Relaxed structures: Mg3NiO4

In Mg3NiO4, every Ni atom was replaced by Cu, Zn or Cd. Each began in the structure of Mg3NiO4, and the atoms and the lattice relaxed within its symmetry.

Mg3CdO4 (Pm-3m), held on the lattice of Mg3NiO4, relaxed in r2SCAN (VASP):
{"group": "Pm-3m", "cell": {"a": 4.181}, "sites": [["Cd", "1b", 0.5, 0.5, 0.5], ["Mg", "3d", 0, 0, 0.5], ["O", "1a", 0, 0, 0], ["O", "3c", 0, 0.5, 0.5]]}

Mg3CdO4 (Pm-3m), held on the lattice of Mg3NiO4, relaxed in PBEsol (VASP):
{"group": "Pm-3m", "cell": {"a": 4.178}, "sites": [["Cd", "1b", 0.5, 0.5, 0.5], ["Mg", "3d", 0, 0, 0.5], ["O", "1a", 0, 0, 0], ["O", "3c", 0, 0.5, 0.5]]}
